Crystal record: BaIr2GaSn (P4/nmm)

The starting structure is a calculated one from the Open Quantum Materials Database.

Method
r2SCAN: meta-GGA DFT (our DFT code), gave the structure
HSE06: hybrid DFT (our DFT code), at the r2SCAN geometry
PBEsol: plane-wave DFT (our DFT code), relaxed for itself
MACE-MPA-0: machine-learned potential, relaxed for itself

Computing times, on virtual CPUs of a shared AMD EPYC server
Method | k-points | One run
r2SCAN (our DFT code) | 7×7×3 | 67 s on 1 CPU
r2SCAN (VASP) | 7×7×3 | not given
PBEsol (our DFT code) | 7×7×3 | 29 s on 1 CPU
r2SCAN+SOC (our DFT code) | 7×7×3 | 54 s on 2 CPUs
HSE06 (our DFT code) | 7×7×3 | 42 s on 6 CPUs
MACE-MPA-0 | n/a | under 1 s on 1 CPU
One run is the wall time to compute the 10-atom cell from scratch, at fixed geometry with those k-points, plus any analysis of its bands, orbitals and charges, which differs between methods.

HSE06 tends to make a metal's bands too wide and its moments too large, so a GGA is often nearer to measurement. The density of states is a broadened average over interpolated bands, and can be 20% or more from the value at the Fermi level itself.

Structure
Tetragonal, P4/nmm (No. 129, origin choice 1), with a = 4.478 Å, c = 10.843 Å
Ga 2b (0, 0, 1/2)
Sn 2c (0, 1/2, 0.1302)
Ba 2c (1/2, 0, 0.2572)
Ir 2a (0, 0, 0), 2c (0, 1/2, 0.3861)

Stability
At 0 K, PBEsol finds no imaginary vibration at the zone centre.

Properties
Property | Method and value
Formation energy (eV/atom) | r2SCAN gives −0.500, PBEsol gives −0.425, MACE-MPA-0 gives −0.443
Volume per atom (Å³) | r2SCAN gives 21.74, PBEsol gives 21.22, MACE-MPA-0 gives 22.27
Bulk modulus (GPa) | PBEsol gives 113, MACE-MPA-0 gives 92
Density of states at E_F (states/eV per atom) | r2SCAN gives 0.41, HSE06 gives 0.33, PBEsol gives 0.43
Shear modulus (GPa) | PBEsol gives 37, MACE-MPA-0 gives 28
Debye temperature from elasticity (K) | PBEsol gives 221, MACE-MPA-0 gives 195
Highest phonon at Γ (cm⁻¹) | PBEsol gives 202, MACE-MPA-0 gives 177

It has no band gap in r2SCAN. It has none in HSE06 either.